Relaxed structures: ZrMo3N4

Hydrostatic pressure was applied to ZrMo3N4. The atoms and the lattice relaxed at each pressure.

ZrMo3N4 (P-3m1), at 3 GPa, relaxed in r2SCAN:
{"group": "P-3m1", "cell": {"a": 2.891, "c": 11.486}, "sites": [["Mo", "1b", 0, 0, 0.5], ["Mo", "2c", 0, 0, 0.2555], ["N", "2d", "1/3", "2/3", 0.1368], ["N", "2d", "1/3", "2/3", 0.6207], ["Zr", "1a", 0, 0, 0]]}

ZrMo3N4 (P-3m1), at 3 GPa, relaxed in PBEsol:
{"group": "P-3m1", "cell": {"a": 2.868, "c": 11.439}, "sites": [["Mo", "1b", 0, 0, 0.5], ["Mo", "2c", 0, 0, 0.2555], ["N", "2d", "1/3", "2/3", 0.1371], ["N", "2d", "1/3", "2/3", 0.6208], ["Zr", "1a", 0, 0, 0]]}

ZrMo3N4 (P-3m1), at 6 GPa, relaxed in r2SCAN:
{"group": "P-3m1", "cell": {"a": 2.881, "c": 11.463}, "sites": [["Mo", "1b", 0, 0, 0.5], ["Mo", "2c", 0, 0, 0.2555], ["N", "2d", "1/3", "2/3", 0.1367], ["N", "2d", "1/3", "2/3", 0.6208], ["Zr", "1a", 0, 0, 0]]}

ZrMo3N4 (P-3m1), at 6 GPa, relaxed in PBEsol:
{"group": "P-3m1", "cell": {"a": 2.859, "c": 11.417}, "sites": [["Mo", "1b", 0, 0, 0.5], ["Mo", "2c", 0, 0, 0.2554], ["N", "2d", "1/3", "2/3", 0.137], ["N", "2d", "1/3", "2/3", 0.6209], ["Zr", "1a", 0, 0, 0]]}

ZrMo3N4 (P-3m1), at 9 GPa, relaxed in r2SCAN:
{"group": "P-3m1", "cell": {"a": 2.872, "c": 11.442}, "sites": [["Mo", "1b", 0, 0, 0.5], ["Mo", "2c", 0, 0, 0.2554], ["N", "2d", "1/3", "2/3", 0.1366], ["N", "2d", "1/3", "2/3", 0.6208], ["Zr", "1a", 0, 0, 0]]}

ZrMo3N4 (P-3m1), at 9 GPa, relaxed in PBEsol:
{"group": "P-3m1", "cell": {"a": 2.85, "c": 11.395}, "sites": [["Mo", "1b", 0, 0, 0.5], ["Mo", "2c", 0, 0, 0.2554], ["N", "2d", "1/3", "2/3", 0.1369], ["N", "2d", "1/3", "2/3", 0.6209], ["Zr", "1a", 0, 0, 0]]}

ZrMo3N4 (P-3m1), at 12 GPa, relaxed in r2SCAN:
{"group": "P-3m1", "cell": {"a": 2.863, "c": 11.421}, "sites": [["Mo", "1b", 0, 0, 0.5], ["Mo", "2c", 0, 0, 0.2554], ["N", "2d", "1/3", "2/3", 0.1366], ["N", "2d", "1/3", "2/3", 0.6209], ["Zr", "1a", 0, 0, 0]]}

ZrMo3N4 (P-3m1), at 12 GPa, relaxed in PBEsol:
{"group": "P-3m1", "cell": {"a": 2.841, "c": 11.374}, "sites": [["Mo", "1b", 0, 0, 0.5], ["Mo", "2c", 0, 0, 0.2553], ["N", "2d", "1/3", "2/3", 0.1368], ["N", "2d", "1/3", "2/3", 0.621], ["Zr", "1a", 0, 0, 0]]}
